Relaxed structures: Rh5Cu

Films of Rh5Cu with (101) faces were cut to different thicknesses. Each has the bulk's composition, and bare surfaces. Indices refer to the conventional cell of the ordered crystal (P4/mmm). On the cubic axes of the simpler crystal in which Cu and Rh aren't told apart, (101) is of the type {331}. The in-plane lattice was held at the bulk's, and all atoms relaxed.

The (101) surface of Rh5Cu (P4/mmm), 5.2 Å film, relaxed in r2SCAN:
12
Lattice="11.4381 0 0 0 2.6898 0 0 0 17.358" pbc="T T F"
Rh 7.038 0 6.598
Rh 1.55 1.345 6.695
Cu 4.969 1.345 7.371
Rh 10.937 0 7.457
Rh 8.77 1.345 7.961
Rh 3.025 0 8.297
Rh 6.52 0 9.061
Rh 0.775 1.345 9.397
Rh 10.046 0 9.901
Cu 4.577 1.345 9.987
Rh 7.995 1.345 10.663
Rh 2.508 0 10.76

The (101) surface of Rh5Cu (P4/mmm), 5.2 Å film, relaxed in PBEsol:
12
Lattice="11.3893 0 0 0 2.6748 0 0 0 17.358" pbc="T T F"
Rh 7.014 0 6.595
Rh 1.542 1.337 6.722
Cu 4.948 1.337 7.361
Rh 10.874 0 7.457
Rh 8.718 1.337 7.995
Rh 3.024 0 8.313
Rh 6.481 0 9.045
Rh 0.787 1.337 9.363
Rh 10.02 0 9.901
Cu 4.557 1.337 9.997
Rh 7.962 1.337 10.636
Rh 2.49 0 10.763

The (101) surface of Rh5Cu (P4/mmm), 7.8 Å film, relaxed in r2SCAN:
18
Lattice="11.4381 0 0 0 2.6898 0 0 0 19.958" pbc="T T F"
Rh 7.093 0 6.619
Rh 1.47 1.345 6.659
Rh 10.788 0 7.43
Cu 5.033 1.345 7.357
Rh 3.06 0 8.223
Rh 8.68 1.345 8.212
Rh 6.512 0 9.098
Rh 0.918 1.345 9.145
Rh 10.176 0 9.979
Cu 4.457 1.345 9.979
Rh 7.997 1.345 10.813
Rh 2.402 0 10.86
Rh 5.854 0 11.735
Rh 0.234 1.345 11.746
Rh 9.564 0 12.528
Cu 3.882 1.345 12.601
Rh 1.821 0 13.339
Rh 7.444 1.345 13.299

The (101) surface of Rh5Cu (P4/mmm), 7.8 Å film, relaxed in PBEsol:
18
Lattice="11.3893 0 0 0 2.6748 0 0 0 19.958" pbc="T T F"
Rh 7.067 0 6.632
Rh 1.467 1.337 6.668
Rh 10.75 0 7.439
Cu 5.009 1.337 7.369
Rh 3.036 0 8.238
Rh 8.645 1.337 8.223
Rh 6.488 0 9.102
Rh 0.906 1.337 9.153
Rh 10.133 0 9.979
Cu 4.438 1.337 9.979
Rh 7.97 1.337 10.805
Rh 2.389 0 10.856
Rh 5.841 0 11.72
Rh 0.231 1.337 11.735
Rh 9.516 0 12.519
Cu 3.868 1.337 12.589
Rh 1.81 0 13.326
Rh 7.41 1.337 13.29
